Relaxed structures: PtNiGa

Films of PtNiGa were cut with (100) or (110) faces. Each has the bulk's composition, and bare surfaces. Indices refer to the conventional cell of the ordered crystal (C2/m). The in-plane lattice was held at the bulk's, and all atoms relaxed.

PtNiGa (C2/m), relaxed in PBEsol:
{"group": "C2/m", "cell": {"a": 8.22, "b": 3.744, "c": 5.253, "beta": 103.55}, "sites": [["Ga", "4i", 0.1449, 0.5, 0.3057], ["Ni", "2a", 0, 0, 0], ["Ni", "2c", 0, 0, 0.5], ["Pt", "4i", 0.1745, 0.5, 0.8059]]}

The (100) surface of PtNiGa (C2/m), 12.0 Å film, relaxed in r2SCAN:
18
Lattice="3.7693 0 0 0 5.2653 0 0 0 23.7805" pbc="T T F"
Pt 0 0.304 6.66
Ga 0 2.913 6.706
Ni 1.885 4.167 7.78
Ni 1.885 1.636 7.853
Ga 0 0.35 9.091
Pt 0 2.918 9.297
Pt 1.885 4.684 10.475
Ga 1.885 2.001 10.737
Ni 0 0.702 11.89
Ni 0 3.335 11.89
Ga 1.885 4.669 13.043
Pt 1.885 1.986 13.305
Pt 0 3.752 14.483
Ga 0 1.055 14.69
Ni 1.885 5.034 15.927
Ni 1.885 2.502 16
Pt 0 1.1 17.12
Ga 0 3.757 17.075

The (100) surface of PtNiGa (C2/m), 12.0 Å film, relaxed in PBEsol:
18
Lattice="3.7445 0 0 0 5.2534 0 0 0 23.7805" pbc="T T F"
Pt 0 0.326 6.673
Ga 0 2.929 6.711
Ni 1.872 4.188 7.803
Ni 1.872 1.649 7.879
Ga 0 0.374 9.101
Pt 0 2.944 9.3
Pt 1.872 4.671 10.483
Ga 1.872 1.997 10.735
Ni 0 0.701 11.89
Ni 0 3.327 11.89
Ga 1.872 4.657 13.045
Pt 1.872 1.984 13.297
Pt 0 3.711 14.481
Ga 0 1.027 14.679
Ni 1.872 5.006 15.902
Ni 1.872 2.467 15.978
Pt 0 1.076 17.107
Ga 0 3.726 17.07

The (110) surface of PtNiGa (C2/m), 10.2 Å film, relaxed in r2SCAN:
18
Lattice="5.2653 0.0165 0 -0.9513 4.4243 0 0 0 22.1899" pbc="T T F"
Ga 2.941 4.288 6.546
Pt 0.474 4.067 6.767
Ni 2.592 1.817 7.547
Ni -0.028 1.602 7.619
Pt 3.95 3.666 8.81
Ga 1.362 3.4 8.955
Ga 3.944 1.352 9.822
Pt 1.416 1.098 10.01
Ni 0.01 3.189 11.095
Ni 2.643 3.197 11.095
Pt 4.821 0.872 12.18
Ga 2.293 0.618 12.368
Ga 3.923 2.994 13.235
Pt 1.335 2.727 13.38
Ni 3.645 0.153 14.643
Ni 0.999 0.351 14.571
Pt -0.454 2.31 15.423
Ga 2.344 2.106 15.644

The (110) surface of PtNiGa (C2/m), 10.2 Å film, relaxed in PBEsol:
18
Lattice="5.2534 0.0002 0 -0.9628 4.4126 0 0 0 22.1899" pbc="T T F"
Ga 2.913 4.258 6.566
Pt 0.435 4.063 6.787
Ni -0.029 1.611 7.646
Ni 2.581 1.784 7.589
Pt 3.932 3.648 8.827
Ga 1.354 3.401 8.964
Ga 3.918 1.336 9.835
Pt 1.385 1.1 10.013
Ni 0 3.178 11.095
Ni 2.627 3.178 11.095
Pt 4.831 0.844 12.177
Ga 2.298 0.608 12.355
Ga 3.9 2.955 13.226
Pt 1.322 2.708 13.363
Ni 0.992 0.333 14.544
Ni 3.636 0.159 14.601
Pt -0.435 2.293 15.403
Ga 2.34 2.098 15.624
